Relaxed structures: SrHfO3

In SrHfO3, one Sr atom in 6 was replaced by Rh, Re or Ir. All runs used one cell of 30 atoms, in which the atoms and the lattice relaxed.

SrHfO3 (I4/mcm), relaxed in PBEsol (Quantum ESPRESSO):
{"group": "I4/mcm", "cell": {"a": 5.715, "c": 8.27}, "sites": [["Hf", "4c", 0, 0, 0], ["O", "4a", 0, 0, 0.25], ["O", "8h", 0.1928, 0.3072, 0], ["Sr", "4b", 0, 0.5, 0.25]]}

SrHfO3 (I4/mcm), relaxed in SOGGA (VASP):
{"group": "I4/mcm", "cell": {"a": 5.698, "c": 8.239}, "sites": [["Hf", "4c", 0, 0, 0], ["O", "4a", 0, 0, 0.25], ["O", "8h", 0.195, 0.305, 0], ["Sr", "4b", 0, 0.5, 0.25]]}

Rh substituting for Sr in SrHfO3 (I4/mcm), 1 in 6, spin-polarized, relaxed in PBEsol (Quantum ESPRESSO) (doubtful: the cell, or its vacuum, may be too small for this result):
{"group": "I-42m", "cell": {"a": 5.671, "c": 24.757}, "sites": [["Hf", "4d", 0, 0.5, 0.25], ["Hf", "8h", 0, 0.5, 0.0817], ["O", "4c", 0, 0.5, 0], ["O", "8h", 0, 0.5, 0.166], ["O", "8i", 0.1797, 0.1797, 0.4227], ["O", "8i", 0.1836, 0.1836, 0.086], ["O", "8i", 0.1911, 0.1911, 0.7491], ["Rh", "2b", 0, 0, 0.5], ["Sr", "2a", 0, 0, 0], ["Sr", "4e", 0, 0, 0.1681], ["Sr", "4e", 0, 0, 0.3349]]}

Rh substituting for Sr in SrHfO3 (I4/mcm), 1 in 6, spin-polarized, relaxed in SOGGA (VASP) (doubtful: the cell, or its vacuum, may be too small for this result):
{"group": "I-42m", "cell": {"a": 5.651, "c": 24.675}, "sites": [["Hf", "4d", 0, 0.5, 0.25], ["Hf", "8h", 0, 0.5, 0.0816], ["O", "4c", 0, 0.5, 0], ["O", "8h", 0, 0.5, 0.166], ["O", "8i", 0.1806, 0.1806, 0.4232], ["O", "8i", 0.1849, 0.1849, 0.0861], ["O", "8i", 0.193, 0.193, 0.749], ["Rh", "2b", 0, 0, 0.5], ["Sr", "2a", 0, 0, 0], ["Sr", "4e", 0, 0, 0.1683], ["Sr", "4e", 0, 0, 0.3351]]}

Re substituting for Sr in SrHfO3 (I4/mcm), 1 in 6, spin-polarized, relaxed in PBEsol (Quantum ESPRESSO) (doubtful: the cell, or its vacuum, may be too small for this result):
{"group": "I-42m", "cell": {"a": 5.682, "c": 24.756}, "sites": [["Hf", "4d", 0, 0.5, 0.25], ["Hf", "8h", 0, 0.5, 0.0818], ["O", "4c", 0, 0.5, 0], ["O", "8h", 0, 0.5, 0.1661], ["O", "8i", 0.1785, 0.1785, 0.4223], ["O", "8i", 0.1831, 0.1831, 0.086], ["O", "8i", 0.192, 0.192, 0.7492], ["Re", "2b", 0, 0, 0.5], ["Sr", "2a", 0, 0, 0], ["Sr", "4e", 0, 0, 0.1681], ["Sr", "4e", 0, 0, 0.3345]]}

Ir substituting for Sr in SrHfO3 (I4/mcm), 1 in 6, spin-polarized, relaxed in PBEsol (Quantum ESPRESSO) (doubtful: the cell, or its vacuum, may be too small for this result):
{"group": "I-42m", "cell": {"a": 5.669, "c": 24.758}, "sites": [["Hf", "4d", 0, 0.5, 0.25], ["Hf", "8h", 0, 0.5, 0.0814], ["Ir", "2b", 0, 0, 0.5], ["O", "4c", 0, 0.5, 0], ["O", "8h", 0, 0.5, 0.166], ["O", "8i", 0.1766, 0.1766, 0.4236], ["O", "8i", 0.182, 0.182, 0.0864], ["O", "8i", 0.1913, 0.1913, 0.749], ["Sr", "2a", 0, 0, 0], ["Sr", "4e", 0, 0, 0.1684], ["Sr", "4e", 0, 0, 0.3348]]}

Ir substituting for Sr in SrHfO3 (I4/mcm), 1 in 6, spin-polarized, relaxed in SOGGA (VASP) (doubtful: the cell, or its vacuum, may be too small for this result):
{"group": "I-42m", "cell": {"a": 5.647, "c": 24.678}, "sites": [["Hf", "4d", 0, 0.5, 0.25], ["Hf", "8h", 0, 0.5, 0.0814], ["Ir", "2b", 0, 0, 0.5], ["O", "4c", 0, 0.5, 0], ["O", "8h", 0, 0.5, 0.166], ["O", "8i", 0.1775, 0.1775, 0.4239], ["O", "8i", 0.1833, 0.1833, 0.0866], ["O", "8i", 0.1932, 0.1932, 0.7489], ["Sr", "2a", 0, 0, 0], ["Sr", "4e", 0, 0, 0.1686], ["Sr", "4e", 0, 0, 0.335]]}

Ir substituting for Sr in SrHfO3 (I4/mcm), 1 in 6, spin-polarized, relaxed in r2SCAN (VASP) (doubtful: the cell, or its vacuum, may be too small for this result):
{"group": "I-42m", "cell": {"a": 5.696, "c": 24.734}, "sites": [["Hf", "4d", 0, 0.5, 0.25], ["Hf", "8h", 0, 0.5, 0.0815], ["Ir", "2b", 0, 0, 0.5], ["O", "4c", 0, 0.5, 0], ["O", "8h", 0, 0.5, 0.166], ["O", "8i", 0.1827, 0.1827, 0.4229], ["O", "8i", 0.1873, 0.1873, 0.086], ["O", "8i", 0.1978, 0.1978, 0.7493], ["Sr", "2a", 0, 0, 0], ["Sr", "4e", 0, 0, 0.1683], ["Sr", "4e", 0, 0, 0.3348]]}
